Relaxed structures: ZrAuGa

Films of ZrAuGa with (11-20) faces were cut to different thicknesses. Each has the bulk's composition, and bare surfaces. The in-plane lattice was held at the bulk's, and all atoms relaxed.

ZrAuGa (P63mc), relaxed in PBEsol:
{"group": "P6_3mc", "cell": {"a": 4.362, "c": 6.592}, "sites": [["Au", "2b", "1/3", "2/3", 0.1952], ["Ga", "2b", "1/3", "2/3", 0.7764], ["Zr", "2a", 0, 0, 0.4991]]}

The (11-20) surface of ZrAuGa (P63mc), 4.4 Å film, relaxed in r2SCAN:
12
Lattice="6.7074 0 0 0 7.5873 0 0 0 15.181" pbc="T T F"
Ga 1.742 1.491 6.244
Ga 5.096 6.096 6.244
Au 5.096 1.404 6.35
Au 1.742 6.183 6.35
Zr 0.066 3.794 7.021
Zr 3.419 3.794 7.021
Zr 0.066 0 8.16
Zr 3.419 0 8.16
Au 1.742 2.39 8.831
Au 5.096 5.198 8.831
Ga 5.096 2.302 8.937
Ga 1.742 5.285 8.937

The (11-20) surface of ZrAuGa (P63mc), 4.4 Å film, relaxed in PBEsol:
12
Lattice="6.592 0 0 0 7.5553 0 0 0 15.181" pbc="T T F"
Ga 1.712 1.468 6.24
Ga 5.008 6.088 6.24
Au 5.008 1.4 6.361
Au 1.712 6.155 6.361
Zr 0.064 3.778 7.002
Zr 3.36 3.778 7.002
Zr 0.064 0 8.179
Zr 3.36 0 8.179
Au 1.712 2.378 8.82
Au 5.008 5.178 8.82
Ga 5.008 2.31 8.941
Ga 1.712 5.245 8.941

The (11-20) surface of ZrAuGa (P63mc), 6.5 Å film, relaxed in r2SCAN:
18
Lattice="6.7074 0 0 0 7.5873 0 0 0 17.3621" pbc="T T F"
Ga 2.112 1.4 6.196
Ga 5.466 6.188 6.196
Au 4.828 1.151 6.481
Au 1.475 6.436 6.481
Zr 6.702 3.507 6.73
Zr 3.348 4.081 6.73
Zr 6.691 0.277 8.681
Au 2.065 2.357 8.681
Ga 4.794 2.568 8.681
Ga 1.44 5.02 8.681
Au 5.418 5.23 8.681
Zr 3.337 7.31 8.681
Zr 6.702 3.507 10.632
Zr 3.348 4.081 10.632
Au 4.828 1.151 10.881
Au 1.475 6.436 10.881
Ga 2.112 1.4 11.166
Ga 5.466 6.188 11.166

The (11-20) surface of ZrAuGa (P63mc), 6.5 Å film, relaxed in PBEsol:
18
Lattice="6.592 0 0 0 7.5553 0 0 0 17.3621" pbc="T T F"
Ga 2.059 1.377 6.214
Ga 5.355 6.179 6.214
Au 4.763 1.172 6.482
Au 1.467 6.383 6.482
Zr 6.589 3.501 6.735
Zr 3.293 4.054 6.735
Zr 6.579 0.272 8.681
Au 2.023 2.356 8.681
Ga 4.709 2.554 8.681
Ga 1.413 5.001 8.681
Au 5.319 5.199 8.681
Zr 3.283 7.284 8.681
Zr 6.589 3.501 10.627
Zr 3.293 4.054 10.627
Au 4.763 1.172 10.88
Au 1.467 6.383 10.88
Ga 2.059 1.377 11.148
Ga 5.355 6.179 11.148

The (11-20) surface of ZrAuGa (P63mc), 8.7 Å film, relaxed in r2SCAN:
24
Lattice="6.7074 0 0 0 7.5873 0 0 0 19.5431" pbc="T T F"
Ga 1.946 1.424 6.27
Ga 5.3 6.163 6.27
Au 4.823 1.241 6.414
Au 1.47 6.346 6.414
Zr 0.007 3.611 6.688
Zr 3.36 3.977 6.688
Zr 0.057 0.134 8.474
Zr 3.411 7.453 8.474
Ga 4.854 2.589 8.718
Ga 1.501 4.999 8.718
Au 2.12 2.484 8.751
Au 5.474 5.104 8.751
Ga 1.501 1.205 10.826
Au 5.474 1.31 10.792
Au 2.12 6.277 10.792
Ga 4.854 6.382 10.826
Zr 3.411 3.659 11.069
Zr 0.057 3.928 11.069
Zr 3.36 0.183 12.855
Zr 0.007 7.404 12.855
Au 1.47 2.552 13.129
Au 4.823 5.035 13.129
Ga 5.3 2.369 13.273
Ga 1.946 5.218 13.273

The (11-20) surface of ZrAuGa (P63mc), 8.7 Å film, relaxed in PBEsol:
24
Lattice="6.592 0 0 0 7.5553 0 0 0 19.5431" pbc="T T F"
Ga 1.93 1.404 6.262
Ga 5.226 6.152 6.262
Au 4.771 1.234 6.435
Au 1.475 6.321 6.435
Zr 0.004 3.595 6.695
Zr 3.3 3.961 6.695
Zr 0.047 0.119 8.506
Zr 3.343 7.437 8.506
Au 2.044 2.471 8.733
Ga 4.774 2.569 8.719
Ga 1.478 4.987 8.719
Au 5.34 5.084 8.733
Ga 1.478 1.209 10.824
Au 5.34 1.306 10.81
Au 2.044 6.249 10.81
Ga 4.774 6.346 10.824
Zr 3.343 3.659 11.037
Zr 0.047 3.896 11.037
Zr 3.3 0.183 12.848
Zr 0.004 7.372 12.848
Au 1.475 2.544 13.109
Au 4.771 5.012 13.109
Ga 5.226 2.374 13.281
Ga 1.93 5.181 13.281
